Crystal record: Hf6Fe5Ni (Immm)

The starting structure is a calculated one from the Alexandria database (agm006099961).

We optimised the atoms and lattice with plane-wave PBEsol in our DFT code, keeping the symmetry. We then ran the hybrid HSE06 (our DFT code) on the result. For comparison we relaxed it with the machine-learned potential SevenNet-0 and r2SCAN (our DFT code).

Computing times, on virtual CPUs of a shared AMD EPYC server
Method | k-points | One run
PBEsol (our DFT code) | 7×7×7 | 1.7 min on 1 CPU
r2SCAN (our DFT code) | 7×7×7 | 58 s on 2 CPUs
mBEEF (VASP) | 7×7×7 | not given
HISS (our DFT code) | 7×7×7 | 93 s on 16 CPUs
HSE06 (our DFT code) | 7×7×7 | 89 s on 16 CPUs
SevenNet-0 | n/a | under 1 s on 1 CPU
One run is the wall time to compute the 12-atom cell from scratch, at fixed geometry with those k-points, plus any analysis of its bands, orbitals and charges, which differs between methods.

The properties listed below are for a state with no moment on Fe or Ni. HSE06 tends to make a metal's bands too wide and its moments too large, so a GGA is often nearer to measurement. The density of states is a broadened average over interpolated bands, and can be 20% or more from the value at the Fermi level itself.

The crystal is orthorhombic (Immm). Its primitive cell in fractional coordinates:
a, b, c = 4.402, 6.184, 7.615 Å; α, β, γ = 113.96°, 73.2°, 90°
Fe 0.5 0 0
Fe 0.8342 0.1658 0.3316
Fe 0.1658 0.8342 0.6684
Fe 0.1677 0.3323 0.6646
Fe 0.8323 0.6677 0.3354
Ni 0.5 0.5 0
Hf 0 0.248 0
Hf 0 0.752 0
Hf 0.6676 0.5831 0.6649
Hf 0.3324 0.4169 0.3351
Hf 0.6676 0.0817 0.6649
Hf 0.3324 0.9183 0.3351

Property | Method and value
Formation energy (eV/atom) | PBEsol gives −0.344, SevenNet-0 gives −0.407, r2SCAN gives −0.142
Volume per atom (Å³) | PBEsol gives 14.97, SevenNet-0 gives 15.59, r2SCAN gives 15.32
Bulk modulus (GPa) | PBEsol gives 183, r2SCAN gives 178
Density of states within 0.4 eV of E_F (states/eV per atom) | PBEsol gives 0.69, HSE06 gives 0.39, r2SCAN gives 0.56
Shear modulus (GPa) | PBEsol gives 69, r2SCAN gives 80
Debye temperature from elasticity (K) | PBEsol gives 313, r2SCAN gives 336

It has no band gap in PBEsol. It has none in HISS or HSE06 either.

At 0 K, PBEsol finds no imaginary vibration at the zone centre, though SevenNet-0 finds almost no stiffness against one strain.